Relaxed structures: NiAl

Films of NiAl with (001) faces were cut to different thicknesses. Each has the bulk's composition, and bare surfaces. Indices refer to the conventional cell of the ordered crystal (Pmmn). The in-plane lattice was held at the bulk's, and all atoms relaxed.

The (001) surface of NiAl (Pmmn), 5.1 Å film, relaxed in PBE (GPAW):
4
Lattice="2.7368 0 0 0 3.6195 0 0 0 16.4505" pbc="T T F"
Al 0 0 6.569
Ni 1.368 1.81 7.418
Ni 0 0 9.032
Al 1.368 1.81 9.881

The (001) surface of NiAl (Pmmn), 10.2 Å film, relaxed in PBE (GPAW):
8
Lattice="2.7368 0 0 0 3.6195 0 0 0 21.5485" pbc="T T F"
Al 0 0 6.551
Ni 1.368 1.81 7.449
Ni 0 0 9.007
Al 1.368 1.81 9.941
Al 0 0 11.608
Ni 1.368 1.81 12.541
Ni 0 0 14.1
Al 1.368 1.81 14.998

The (001) surface of NiAl (Pmmn), 15.3 Å film, relaxed in PBE (GPAW):
12
Lattice="2.7368 0 0 0 3.6195 0 0 0 26.6465" pbc="T T F"
Al 0 0 6.542
Ni 1.368 1.81 7.439
Ni 0 0 9.002
Al 1.368 1.81 9.933
Al 0 0 11.592
Ni 1.368 1.81 12.574
Ni 0 0 14.073
Al 1.368 1.81 15.054
Al 0 0 16.714
Ni 1.368 1.81 17.644
Ni 0 0 19.208
Al 1.368 1.81 20.104

The (001) surface of NiAl (Pmmn), 20.4 Å film, relaxed in PBE (GPAW):
16
Lattice="2.7368 0 0 0 3.6195 0 0 0 31.7445" pbc="T T F"
Al 0 0 6.55
Ni 1.368 1.81 7.447
Ni 0 0 9.009
Al 1.368 1.81 9.939
Al 0 0 11.597
Ni 1.368 1.81 12.567
Ni 0 0 14.078
Al 1.368 1.81 15.05
Al 0 0 16.694
Ni 1.368 1.81 17.667
Ni 0 0 19.177
Al 1.368 1.81 20.148
Al 0 0 21.805
Ni 1.368 1.81 22.735
Ni 0 0 24.298
Al 1.368 1.81 25.194
